Relaxed structures: ZnSe

Shear strain was applied to ZnSe between [11-20] and [1-100]. The strain is the decrease of the right angle between them, in hundredths of a radian. Only the atoms relaxed in the strained cells.

ZnSe (P63mc), relaxed in BLYP (VASP):
{"group": "P6_3mc", "cell": {"a": 4.13, "c": 6.787}, "sites": [["Se", "2b", "1/3", "2/3", 0.3796], ["Zn", "2b", "1/3", "2/3", 0.0054]]}

ZnSe (P63mc), relaxed in TPSS (VASP):
{"group": "P6_3mc", "cell": {"a": 4.024, "c": 6.596}, "sites": [["Se", "2b", "1/3", "2/3", 0.3798], ["Zn", "2b", "1/3", "2/3", 0.0052]]}

ZnSe (P63mc), relaxed in WC (SIESTA):
{"group": "P6_3mc", "cell": {"a": 3.994, "c": 6.485}, "sites": [["Se", "2b", "1/3", "2/3", 0.381], ["Zn", "2b", "1/3", "2/3", 0.004]]}

ZnSe (P63mc), +1.8% shear strain between [11-20] and [1-100], relaxed in r2SCAN (VASP):
{"group": "P2_1", "cell": {"a": 3.967, "b": 6.573, "c": 3.998, "beta": 119.22}, "sites": [["Se", "2a", 0.3333, 0.6206, 0.6708], ["Zn", "2a", 0.3333, 0.9944, 0.6665]]}

ZnSe (P63mc), +1.8% shear strain between [11-20] and [1-100], relaxed in PBEsol (Quantum ESPRESSO):
{"group": "P2_1", "cell": {"a": 3.942, "b": 6.529, "c": 3.973, "beta": 119.22}, "sites": [["Se", "2a", 0.3332, 0.6205, 0.6712], ["Zn", "2a", 0.3334, 0.9945, 0.6661]]}

ZnSe (P63mc), +1.8% shear strain between [11-20] and [1-100], relaxed in BLYP (VASP):
{"group": "P2_1", "cell": {"a": 4.097, "b": 6.787, "c": 4.129, "beta": 119.22}, "sites": [["Se", "2a", 0.3332, 0.6204, 0.671], ["Zn", "2a", 0.3333, 0.9946, 0.6654]]}

ZnSe (P63mc), +1.8% shear strain between [11-20] and [1-100], relaxed in WC (SIESTA):
{"group": "P2_1", "cell": {"a": 3.964, "b": 6.485, "c": 3.995, "beta": 119.22}, "sites": [["Se", "2a", 0.3329, 0.619, 0.6719], ["Zn", "2a", 0.3337, 0.996, 0.6657]]}

ZnSe (P63mc), +3.6% shear strain between [11-20] and [1-100], relaxed in r2SCAN (VASP):
{"group": "P2_1", "cell": {"a": 3.936, "b": 6.573, "c": 3.999, "beta": 118.44}, "sites": [["Se", "2a", 0.3329, 0.6207, 0.6761], ["Zn", "2a", 0.3334, 0.9943, 0.6646]]}

ZnSe (P63mc), +3.6% shear strain between [11-20] and [1-100], relaxed in PBEsol (Quantum ESPRESSO):
{"group": "P2_1", "cell": {"a": 3.911, "b": 6.529, "c": 3.973, "beta": 118.44}, "sites": [["Se", "2a", 0.3327, 0.6206, 0.6756], ["Zn", "2a", 0.3337, 0.9944, 0.6657]]}

ZnSe (P63mc), +3.6% shear strain between [11-20] and [1-100], relaxed in BLYP (VASP):
{"group": "P2_1", "cell": {"a": 4.065, "b": 6.787, "c": 4.13, "beta": 118.44}, "sites": [["Se", "2a", 0.3329, 0.6204, 0.6749], ["Zn", "2a", 0.3335, 0.9946, 0.6646]]}

ZnSe (P63mc), +3.6% shear strain between [11-20] and [1-100], relaxed in WC (SIESTA):
{"group": "P2_1", "cell": {"a": 3.933, "b": 6.485, "c": 3.996, "beta": 118.44}, "sites": [["Se", "2a", 0.3328, 0.6191, 0.6774], ["Zn", "2a", 0.3335, 0.9959, 0.6645]]}

ZnSe (P63mc), +5.4% shear strain between [11-20] and [1-100], relaxed in r2SCAN (VASP):
{"group": "P2_1", "cell": {"a": 3.905, "b": 6.573, "c": 3.999, "beta": 117.66}, "sites": [["Se", "2a", 0.3322, 0.6208, 0.6825], ["Zn", "2a", 0.3337, 0.9942, 0.6612]]}

ZnSe (P63mc), +5.4% shear strain between [11-20] and [1-100], relaxed in PBEsol (Quantum ESPRESSO):
{"group": "P2_1", "cell": {"a": 3.88, "b": 6.529, "c": 3.974, "beta": 117.66}, "sites": [["Se", "2a", 0.3318, 0.6206, 0.6799], ["Zn", "2a", 0.3342, 0.9944, 0.6653]]}

ZnSe (P63mc), +5.4% shear strain between [11-20] and [1-100], relaxed in BLYP (VASP):
{"group": "P2_1", "cell": {"a": 4.033, "b": 6.787, "c": 4.131, "beta": 117.66}, "sites": [["Se", "2a", 0.3323, 0.6205, 0.6784], ["Zn", "2a", 0.3338, 0.9945, 0.6643]]}

ZnSe (P63mc), +5.4% shear strain between [11-20] and [1-100], relaxed in TPSS (VASP):
{"group": "P2_1", "cell": {"a": 3.931, "b": 6.596, "c": 4.026, "beta": 117.66}, "sites": [["Se", "2a", 0.3314, 0.6203, 0.6813], ["Zn", "2a", 0.3348, 0.9947, 0.6631]]}

ZnSe (P63mc), +5.4% shear strain between [11-20] and [1-100], relaxed in WC (SIESTA):
{"group": "P2_1", "cell": {"a": 3.902, "b": 6.485, "c": 3.996, "beta": 117.66}, "sites": [["Se", "2a", 0.3306, 0.6192, 0.6828], ["Zn", "2a", 0.3354, 0.9958, 0.6631]]}
